Magnetic moments of Tb2Mn3Zn9 (Cmcm)

The starting structure is that of Nd2Co3Ga9 (Cmcm), with Nd replaced by Tb, Co replaced by Mn, and Ga replaced by Zn.

Method
VASP relaxed the atoms and the lattice in PBE, with PBE PAW potentials (Mn_pv, Zn, Tb_3), a 520 eV cutoff, Gaussian smearing of 0.1 eV and 4×4×3 k-points along the computed cell's own vectors. The spins are collinear and spin–orbit coupling is left out, so no moment has an orbital part. An atom's moment is the part within a sphere round it, so the atoms' moments needn't add up to the cell's. In a test, such moments on V to Ni lay typically 0.2 to 0.4 μB from measured ordered moments. In a test, a search of spin orders like the one below ended with antiparallel spins for three in four known antiferromagnets, and with parallel ones for seven in eight ferromagnets.

Computing times, on virtual CPUs of a shared server
Method | k-points | Work | Runs | Total CPU time
PBE (VASP) | 4×4×3 | 1 cell of 28 atoms, relaxed | 4 | 5.8 h
A total includes any relaxation, mostly from another method's geometry, and further runs for band edges, spin states, other properties or references, whose cells and meshes can differ.

The 4f electrons of Tb are frozen in the core, as in Tb³⁺, so no computed moment includes theirs. By Hund's rules the free ion has 9 μB, from spin and orbit together, and a crystal's field can lower that. The PBE formation energy is against the pure elements, each relaxed by the same method, and has no fitted corrections. In a test on known compounds, such values lay typically 0.05 eV per atom from measured enthalpies, and over 0.18 in one case of ten. It doesn't show whether the crystal is stable against other compounds.

Structure
The crystal is orthorhombic, Cmcm (No. 63), with a = 12.997 Å, b = 7.872 Å, c = 9.285 Å. These and the sites are of the conventional cell, and the computed one has 28 atoms.

Element | Site | Position | Spin moment in PBE, without the 4f electrons of Tb (μB)
Mn | 4a | 0, 0, 0 | 3.36
Mn | 8e | 0.3131, 0, 0 | 3.43
Zn | 16h | 0.3395, 0.3160, 0.0838 | −0.02
Zn | 8f | 0, 0.3398, 0.0404 | −0.03
Zn | 4c | 0, 0.1392, 3/4 | 0.00
Zn | 8g | 0.3967, 0.0449, 1/4 | 0.00
Tb | 8g | 0.1583, 0.1592, 1/4 | −0.11

Results
Property | Method and value
Net spin moment of the 28-atom cell, without the 4f electrons of Tb | PBE gives 20.72 μB
Formation energy | PBE gives −0.115 eV/atom
Volume | PBE gives 16.96 Å³ per atom

In PBE the state given has parallel spins, and no gap or one of under 0.1 eV. Its spins started with sizes of 4 μB on Mn. The crystal was first relaxed from a start with parallel spins, and two other patterns of signs were then tried at that geometry. The first state is the one given. The nearest other had antiparallel spins that cancel, and lay 16 meV per atom of Mn above it. An order that wasn't tried may lie lower. The relaxation kept the symmetry of the atoms and their starting spins. Any distortions of under 0.02 Å were then averaged out.